Relaxed structures: In2Ga2AlAs5

One point defect at a time was put into In2Ga2AlAs5: As-on-Ga antisite (site 2 of 2); In-on-As antisite (next to 1 Al and 3 In); Ga-on-In antisite (site 1 of 2). The perfect cell has 40 atoms. Its lattice was held, and the atoms relaxed.

A neutral As-on-Ga antisite (site 2 of 2) in In2Ga2AlAs5 (R3m), 40-atom cell, relaxed in PBEsol:
{"group": "R3m", "cell": {"a": 8.248, "c": 50.609}, "sites": [["Al", "3a", 0, 0, 0.8998], ["Al", "9b", 0.1668, 0.3336, 0.2333], ["As", "3a", 0, 0, 0.097], ["As", "3a", 0, 0, 0.1465], ["As", "3a", 0, 0, 0.3526], ["As", "3a", 0, 0, 0.5519], ["As", "3a", 0, 0, 0.75], ["As", "3a", 0, 0, 0.9481], ["As", "9b", 0.0014, 0.5007, 0.147], ["As", "9b", 0.1668, 0.3335, 0.6866], ["As", "9b", 0.1671, 0.3342, 0.2815], ["As", "9b", 0.1671, 0.3342, 0.8851], ["As", "9b", 0.1751, 0.3502, 0.0831], ["Ga", "3a", 0, 0, 0.7013], ["Ga", "9b", 0.1673, 0.3346, 0.0343], ["Ga", "9b", 0.1681, 0.3363, 0.4322], ["In", "3a", 0, 0, 0.3008], ["In", "3a", 0, 0, 0.5001], ["In", "9b", 0.0021, 0.501, 0.4997], ["In", "9b", 0.1669, 0.3338, 0.6346]]}

A neutral In-on-As antisite (next to 1 Al and 3 In) in In2Ga2AlAs5 (R3m), 40-atom cell, spin-polarized, relaxed in PBEsol:
{"group": "R3m", "cell": {"a": 8.248, "c": 50.609}, "sites": [["Al", "3a", 0, 0, 0.3941], ["Al", "9b", 0.1668, 0.3336, 0.7327], ["As", "3a", 0, 0, 0.0518], ["As", "3a", 0, 0, 0.2523], ["As", "3a", 0, 0, 0.6443], ["As", "3a", 0, 0, 0.8525], ["As", "9b", 0.0014, 0.5007, 0.6471], ["As", "9b", 0.0044, 0.5022, 0.8551], ["As", "9b", 0.168, 0.3359, 0.7815], ["As", "9b", 0.168, 0.336, 0.5834], ["As", "9b", 0.1697, 0.3394, 0.3833], ["Ga", "3a", 0, 0, 0.2044], ["Ga", "3a", 0, 0, 0.5967], ["Ga", "9b", 0.0019, 0.5009, 0.5992], ["Ga", "9b", 0.1682, 0.3364, 0.5352], ["In", "3a", 0, 0, 0], ["In", "3a", 0, 0, 0.4443], ["In", "3a", 0, 0, 0.8006], ["In", "9b", 0.0044, 0.5022, 0.8039], ["In", "9b", 0.1698, 0.3396, 0.3316]]}

A neutral Ga-on-In antisite (site 1 of 2) in In2Ga2AlAs5 (R3m), 40-atom cell, relaxed in PBEsol:
{"group": "R3m", "cell": {"a": 8.248, "c": 50.609}, "sites": [["Al", "3a", 0, 0, 0.3999], ["Al", "9b", 0.1682, 0.3364, 0.7323], ["As", "3a", 0, 0, 0.0484], ["As", "3a", 0, 0, 0.2515], ["As", "3a", 0, 0, 0.4484], ["As", "3a", 0, 0, 0.6466], ["As", "3a", 0, 0, 0.8522], ["As", "9b", 0.0002, 0.5001, 0.0516], ["As", "9b", 0.001, 0.5005, 0.8533], ["As", "9b", 0.014, 0.507, 0.648], ["As", "9b", 0.1671, 0.3342, 0.5834], ["As", "9b", 0.168, 0.336, 0.7808], ["Ga", "3a", 0, 0, 0.2025], ["Ga", "3a", 0, 0, 0.5984], ["Ga", "3a", 0, 0, 0.999], ["Ga", "9b", 0.0027, 0.5013, 0.5994], ["Ga", "9b", 0.1673, 0.3346, 0.5348], ["In", "3a", 0, 0, 0.7999], ["In", "9b", 0.0004, 0.5002, 0.9996], ["In", "9b", 0.0009, 0.5005, 0.8012]]}
